Relaxed structures: ScAlO3

Films of ScAlO3 with (001) faces were cut to different thicknesses. Each has the bulk's composition, and bare surfaces. Indices refer to the conventional cell of the ordered crystal (C2/m). The in-plane lattice was held at the bulk's, and all atoms relaxed.

The (001) surface of ScAlO3 (C2/m), 6.4 Å film, relaxed in PBE (VASP):
10
Lattice="3.0228 0 0 -1.5114 5.5177 0 0 0 17.4077" pbc="T T F"
O 1.511 3.243 6.605
O 1.511 0.37 6.671
Sc 0 1.694 6.832
Al 0 4.301 7.564
O 0 2.549 8.714
O 1.511 4.733 8.693
Al 1.511 2.981 9.844
Sc 0 0.07 10.576
O 1.511 1.394 10.737
O 0 4.038 10.803

The (001) surface of ScAlO3 (C2/m), 12.8 Å film, relaxed in PBE (VASP):
20
Lattice="3.0228 0 0 -1.5114 5.5177 0 0 0 23.8046" pbc="T T F"
O 1.511 3.249 6.584
O 1.511 0.362 6.738
Sc 0 1.71 6.776
Al 0 4.293 7.619
O 0 2.521 8.646
O 1.511 4.621 8.798
Al 1.511 2.894 9.73
O 1.511 1.28 10.555
Sc 0 0.019 10.765
O 0 3.795 10.911
O 1.511 5.25 12.894
Sc 0 3.509 13.04
O 1.511 2.248 13.25
Al 1.511 0.633 14.074
O 0 4.424 15.006
O 0 1.007 15.159
Al 1.511 4.753 16.186
Sc 0 1.818 17.028
O 1.511 3.165 17.066
O 1.511 0.279 17.221

The (001) surface of ScAlO3 (C2/m), 19.2 Å film, relaxed in PBE (VASP):
30
Lattice="3.0228 0 0 -1.5114 5.5177 0 0 0 30.2016" pbc="T T F"
O 1.511 3.252 6.578
O 1.511 0.366 6.732
Sc 0 1.714 6.77
Al 0 4.297 7.615
O 0 2.521 8.64
O 1.511 4.624 8.794
Al 1.511 2.897 9.722
O 1.511 1.287 10.559
Sc 0 0.022 10.771
O 0 3.794 10.902
O 1.511 5.243 12.89
Sc 0 3.493 13.021
O 1.511 2.232 13.296
Al 1.511 0.62 14.112
O 0 4.382 14.959
O 0 0.909 15.243
Al 1.511 4.672 16.09
O 1.511 3.06 16.906
Sc 0 1.799 17.181
O 1.511 0.049 17.312
O 0 1.498 19.3
Sc 0 5.269 19.431
O 1.511 4.005 19.642
Al 1.511 2.395 20.48
O 1.511 0.668 21.407
O 0 2.771 21.562
Al 0 0.994 22.587
Sc 0 3.578 23.432
O 1.511 4.926 23.47
O 1.511 2.039 23.624
